CuH4NiO4 (P-1)

The starting structure is that of H2NiO2 (C2/m), with half of the Ni replaced by Cu in one ordered arrangement.

rVV10: plane-wave DFT (our DFT code), gave the structure
HSE06: hybrid DFT (VASP), at the rVV10 geometry
r2SCAN+rVV10: meta-GGA DFT (our DFT code), at the rVV10 geometry

Computing times, on virtual CPUs of a shared Intel Xeon (Granite Rapids) server
Method | k-points | One run
rVV10 (our DFT code) | 9×7×6 | 3.4 min on 2 CPUs
r2SCAN+rVV10 (our DFT code) | 9×7×6 | 2.8 min on 2 CPUs
HSE06 (VASP) | 4×3×3 | not given
One run is the wall time to compute the 10-atom cell from scratch, at fixed geometry with those k-points, plus any analysis of its bands, orbitals and charges, which differs between methods.

In r2SCAN+rVV10, the conduction edge lies off the points of symmetry and was only roughly located, which at times puts the electron mass 10% or more off. Bulk CuH4NiO4 was computed with parallel spins. At its relaxed geometry under rVV10, the lower of two antiparallel starts ends within 15 meV per magnetic atom, so the true order is left open. The geometry comes from the rVV10 functional, which tends to make lattice constants too large, by up to about 3%.

Band gap (eV): rVV10 gives 0.30, HSE06 gives 3.60, r2SCAN+rVV10 gives 1.20
Formation energy (eV/atom): rVV10 gives −0.886
Spin moment per atom (μB): rVV10 gives 0.30, HSE06 gives 0.30, r2SCAN+rVV10 gives 0.30
Volume per atom (Å³): rVV10 gives 8.12
Bulk modulus (GPa): rVV10 gives 56
Harmonic-mean electron mass (m_e): r2SCAN+rVV10 gives 2.174
Shear modulus (GPa): rVV10 gives 28

In rVV10 the valence edge is mainly O p and Ni d.

At 0 K, rVV10 finds it unstable, with imaginary vibration at the zone centre (down to 116i cm⁻¹).

The crystal is triclinic (P-1). Its primitive cell in fractional coordinates:
a, b, c = 3.259, 4.591, 5.484 Å; α, β, γ = 93.9°, 95.07°, 84.68°
H 0.1479 0.4439 0.3342
H 0.6216 0.5795 0.172
H 0.3784 0.4205 0.828
H 0.8521 0.5561 0.6658
O 0.0502 0.2482 0.3271
O 0.5538 0.7916 0.1659
O 0.4462 0.2084 0.8341
O 0.9498 0.7518 0.6729
Ni 0 0 0
Cu 0.5 0 0.5

Cu has 4 O at 1.98 to 2.02 Å; Ni has 6 O at 2.06 to 2.12 Å.